Relaxed structures: NiCo6Al

In NiCo6Al, every Al atom was replaced by Ag or In. Each began in the structure of NiCo6Al, and the atoms and the lattice relaxed within its symmetry.

NiCo6Al (P4/mmm), spin-polarized, relaxed in PBEsol (VASP):
{"group": "P4/mmm", "cell": {"a": 3.479, "c": 7.034}, "sites": [["Al", "1d", 0.5, 0.5, 0.5], ["Co", "1b", 0, 0, 0.5], ["Co", "1c", 0.5, 0.5, 0], ["Co", "4i", 0, 0.5, 0.2424], ["Ni", "1a", 0, 0, 0]]}

NiCo6Al (P4/mmm), spin-polarized, relaxed in LDA (our DFT code):
{"group": "P4/mmm", "cell": {"a": 3.443, "c": 6.949}, "sites": [["Al", "1d", 0.5, 0.5, 0.5], ["Co", "1b", 0, 0, 0.5], ["Co", "1c", 0.5, 0.5, 0], ["Co", "4i", 0, 0.5, 0.2427], ["Ni", "1a", 0, 0, 0]]}

NiCo6Ag (P4/mmm), spin-polarized, relaxed in LDA (our DFT code):
{"group": "P4/mmm", "cell": {"a": 3.518, "c": 6.972}, "sites": [["Ag", "1d", 0.5, 0.5, 0.5], ["Co", "1b", 0, 0, 0.5], ["Co", "1c", 0.5, 0.5, 0], ["Co", "4i", 0, 0.5, 0.2361], ["Ni", "1a", 0, 0, 0]]}

NiCo6In (P4/mmm), spin-polarized, relaxed in LDA (our DFT code):
{"group": "P4/mmm", "cell": {"a": 3.529, "c": 7.098}, "sites": [["Co", "1b", 0, 0, 0.5], ["Co", "1c", 0.5, 0.5, 0], ["Co", "4i", 0, 0.5, 0.2298], ["In", "1d", 0.5, 0.5, 0.5], ["Ni", "1a", 0, 0, 0]]}

NiCo6In (P4/mmm), spin-polarized, relaxed in r2SCAN (our DFT code):
{"group": "P4/mmm", "cell": {"a": 3.666, "c": 7.178}, "sites": [["Co", "1b", 0, 0, 0.5], ["Co", "1c", 0.5, 0.5, 0], ["Co", "4i", 0, 0.5, 0.2262], ["In", "1d", 0.5, 0.5, 0.5], ["Ni", "1a", 0, 0, 0]]}

NiCo6In (P4/mmm), held on the lattice of NiCo6Al, spin-polarized, relaxed in PBEsol (VASP):
{"group": "P4/mmm", "cell": {"a": 3.479, "c": 7.035}, "sites": [["Co", "1b", 0, 0, 0.5], ["Co", "1c", 0.5, 0.5, 0], ["Co", "4i", 0, 0.5, 0.231], ["In", "1d", 0.5, 0.5, 0.5], ["Ni", "1a", 0, 0, 0]]}

NiCo6In (P4/mmm), held on the lattice of NiCo6Al, spin-polarized, relaxed in LDA (our DFT code):
{"group": "P4/mmm", "cell": {"a": 3.443, "c": 6.949}, "sites": [["Co", "1b", 0, 0, 0.5], ["Co", "1c", 0.5, 0.5, 0], ["Co", "4i", 0, 0.5, 0.2314], ["In", "1d", 0.5, 0.5, 0.5], ["Ni", "1a", 0, 0, 0]]}

NiCo6In (P4/mmm), held on the lattice of NiCo6Al, spin-polarized, relaxed in r2SCAN (our DFT code):
{"group": "P4/mmm", "cell": {"a": 3.531, "c": 7.128}, "sites": [["Co", "1b", 0, 0, 0.5], ["Co", "1c", 0.5, 0.5, 0], ["Co", "4i", 0, 0.5, 0.2297], ["In", "1d", 0.5, 0.5, 0.5], ["Ni", "1a", 0, 0, 0]]}
